Relaxed structures: EuNi2Ge2

A uniaxial stress strained EuNi2Ge2 along [110]. Positive strain is tensile. Indices refer to the conventional cell of the ordered crystal (I4/mmm). The atoms and the rest of the lattice relaxed, so that the only stress is the imposed one.

EuNi2Ge2 (I4/mmm), spin-polarized, relaxed in PBE (VASP):
{"group": "I4/mmm", "cell": {"a": 4.135, "c": 10.057}, "sites": [["Eu", "2a", 0, 0, 0], ["Ge", "4e", 0, 0, 0.3666], ["Ni", "4d", 0, 0.5, 0.25]]}

EuNi2Ge2 (I4/mmm), -0.5% uniaxial strain along [110], spin-polarized, relaxed in PBE (VASP):
{"group": "Fmmm", "cell": {"a": 5.819, "b": 5.856, "c": 10.077}, "sites": [["Eu", "4a", 0, 0, 0], ["Ge", "8i", 0, 0, 0.3668], ["Ni", "8f", 0.25, 0.25, 0.25]]}

EuNi2Ge2 (I4/mmm), -1% uniaxial strain along [110], spin-polarized, relaxed in PBE (VASP):
{"group": "Fmmm", "cell": {"a": 5.789, "b": 5.865, "c": 10.096}, "sites": [["Eu", "4a", 0, 0, 0], ["Ge", "8i", 0, 0, 0.367], ["Ni", "8f", 0.25, 0.25, 0.25]]}

EuNi2Ge2 (I4/mmm), -1.5% uniaxial strain along [110], spin-polarized, relaxed in PBE (VASP):
{"group": "Fmmm", "cell": {"a": 5.76, "b": 5.875, "c": 10.117}, "sites": [["Eu", "4a", 0, 0, 0], ["Ge", "8i", 0, 0, 0.3672], ["Ni", "8f", 0.25, 0.25, 0.25]]}

EuNi2Ge2 (I4/mmm), -1.5% uniaxial strain along [110], other dimensions held, spin-polarized, relaxed in PBE (VASP):
{"group": "Fmmm", "cell": {"a": 5.76, "b": 5.848, "c": 10.057}, "sites": [["Eu", "4a", 0, 0, 0], ["Ge", "8i", 0, 0, 0.3676], ["Ni", "8f", 0.25, 0.25, 0.25]]}
